Tetragonal TiPd3Zn2 from first principles

This crystal was built from NbPd3Zn2 (P4/mmm) by replacing Nb by Ti.

The DFT code relaxed the cell in r2SCAN, with the DFT code's soft PAW datasets, plane waves to 500 eV, Gaussian smearing of 0.1 eV. That geometry also served for the hybrid HSE06. A copy was also relaxed with PBEsol.

Computing times, on virtual CPUs of a shared Intel Xeon server
Method | k-points | One run
r2SCAN | 13×13×4 | 90 s on 2 CPUs
PBEsol | 13×13×4 | 1.9 min on 1 CPU
r2SCAN+D3(BJ) | 13×13×4 | 92 s on 1 CPU
HSE06 | 11×11×3 | 84 s on 8 CPUs
One run is the wall time to compute the 6-atom cell from scratch, at fixed geometry with those k-points, plus any analysis of its bands, orbitals and charges, which differs between methods.

r2SCAN tends to overstate a metal's moments. The plasma energy is the unscreened one, from the bands' slopes on the Fermi surface, which was sampled on a fine grid of its own, and not on the k-mesh. It is not the plasmon's energy, which is shifted by transitions between bands. Among metals that have been measured, Drude fits to optical data mostly come within 10% of such values for simple and noble metals. They are up to about 40% lower for transition metals and their compounds, and lower still for strongly correlated ones. The mean over directions is a root mean square. HSE06 tends to make a metal's bands too wide and its moments too large, so a GGA is often nearer to measurement. The spins were started parallel, and another order may lie lower.

Formation energy (eV/atom): r2SCAN gives −0.602, PBEsol gives −0.587
Spin moment per atom (μB): r2SCAN gives 0.13, HSE06 gives 0.14, PBEsol gives 0.04
Volume per atom (Å³): r2SCAN gives 14.42, PBEsol gives 14.13
Drude plasma energy (mean over directions), in eV: r2SCAN gives 4.77, PBEsol gives 4.99

It has no band gap in r2SCAN, and the states at the Fermi level are mainly Ti d and Pd d. It has none in HSE06 either.

At 0 K, PBEsol finds no imaginary vibration at the zone centre.

data_TiPd3Zn2
_symmetry_space_group_name_H-M 'P4/mmm'
_symmetry_Int_Tables_number 123
_cell_length_a 2.875
_cell_length_b 2.875
_cell_length_c 10.466
_cell_angle_alpha 90
_cell_angle_beta 90
_cell_angle_gamma 90
loop_
_atom_site_label
_atom_site_fract_x
_atom_site_fract_y
_atom_site_fract_z
Zn1 0 0 0.34
Ti1 0 0 0
Pd1 0.5 0.5 0.5
Pd2 0.5 0.5 0.1787